Relaxed structures: Sr3Al2Ge2

Biaxial strain was applied to Sr3Al2Ge2 in the (100) plane. Positive strain is tensile. The atoms and the rest of the lattice relaxed, so that the only stress is the imposed one.

Sr3Al2Ge2 (Immm), relaxed in r2SCAN (VASP):
{"group": "Immm", "cell": {"a": 4.234, "b": 4.871, "c": 19.228}, "sites": [["Al", "4i", 0, 0, 0.4337], ["Ge", "4j", 0, 0.5, 0.1404], ["Sr", "2a", 0, 0, 0], ["Sr", "4j", 0, 0.5, 0.3156]]}

Sr3Al2Ge2 (Immm), relaxed in PBEsol (VASP):
{"group": "Immm", "cell": {"a": 4.208, "b": 4.779, "c": 19.166}, "sites": [["Al", "4i", 0, 0, 0.4334], ["Ge", "4j", 0, 0.5, 0.141], ["Sr", "2a", 0, 0, 0], ["Sr", "4j", 0, 0.5, 0.315]]}

Sr3Al2Ge2 (Immm), -0.75% biaxial strain in the (100) plane, relaxed in r2SCAN (VASP):
{"group": "Immm", "cell": {"a": 4.245, "b": 4.834, "c": 19.082}, "sites": [["Al", "4i", 0, 0, 0.4335], ["Ge", "4j", 0, 0.5, 0.1404], ["Sr", "2a", 0, 0, 0], ["Sr", "4j", 0, 0.5, 0.3152]]}

Sr3Al2Ge2 (Immm), -0.75% biaxial strain in the (100) plane, relaxed in PBEsol (VASP):
{"group": "Immm", "cell": {"a": 4.221, "b": 4.743, "c": 19.022}, "sites": [["Al", "4i", 0, 0, 0.4332], ["Ge", "4j", 0, 0.5, 0.141], ["Sr", "2a", 0, 0, 0], ["Sr", "4j", 0, 0.5, 0.3145]]}

Sr3Al2Ge2 (Immm), -1.5% biaxial strain in the (100) plane, relaxed in r2SCAN (VASP):
{"group": "Immm", "cell": {"a": 4.256, "b": 4.798, "c": 18.938}, "sites": [["Al", "4i", 0, 0, 0.4334], ["Ge", "4j", 0, 0.5, 0.1404], ["Sr", "2a", 0, 0, 0], ["Sr", "4j", 0, 0.5, 0.3148]]}

Sr3Al2Ge2 (Immm), -1.5% biaxial strain in the (100) plane, relaxed in PBEsol (VASP):
{"group": "Immm", "cell": {"a": 4.234, "b": 4.707, "c": 18.878}, "sites": [["Al", "4i", 0, 0, 0.4331], ["Ge", "4j", 0, 0.5, 0.141], ["Sr", "2a", 0, 0, 0], ["Sr", "4j", 0, 0.5, 0.3141]]}

Sr3Al2Ge2 (Immm), -2.25% biaxial strain in the (100) plane, relaxed in r2SCAN (VASP):
{"group": "Immm", "cell": {"a": 4.268, "b": 4.761, "c": 18.794}, "sites": [["Al", "4i", 0, 0, 0.4333], ["Ge", "4j", 0, 0.5, 0.1404], ["Sr", "2a", 0, 0, 0], ["Sr", "4j", 0, 0.5, 0.3144]]}

Sr3Al2Ge2 (Immm), -2.25% biaxial strain in the (100) plane, relaxed in PBEsol (VASP):
{"group": "Immm", "cell": {"a": 4.248, "b": 4.671, "c": 18.735}, "sites": [["Al", "4i", 0, 0, 0.4329], ["Ge", "4j", 0, 0.5, 0.1409], ["Sr", "2a", 0, 0, 0], ["Sr", "4j", 0, 0.5, 0.3137]]}

Sr3Al2Ge2 (Immm), -2.25% biaxial strain in the (100) plane, other dimensions held, relaxed in r2SCAN (VASP):
{"group": "Immm", "cell": {"a": 4.234, "b": 4.761, "c": 18.794}, "sites": [["Al", "4i", 0, 0, 0.4333], ["Ge", "4j", 0, 0.5, 0.1407], ["Sr", "2a", 0, 0, 0], ["Sr", "4j", 0, 0.5, 0.3144]]}

Sr3Al2Ge2 (Immm), -2.25% biaxial strain in the (100) plane, other dimensions held, relaxed in PBEsol (VASP):
{"group": "Immm", "cell": {"a": 4.208, "b": 4.671, "c": 18.735}, "sites": [["Al", "4i", 0, 0, 0.433], ["Ge", "4j", 0, 0.5, 0.1412], ["Sr", "2a", 0, 0, 0], ["Sr", "4j", 0, 0.5, 0.3137]]}
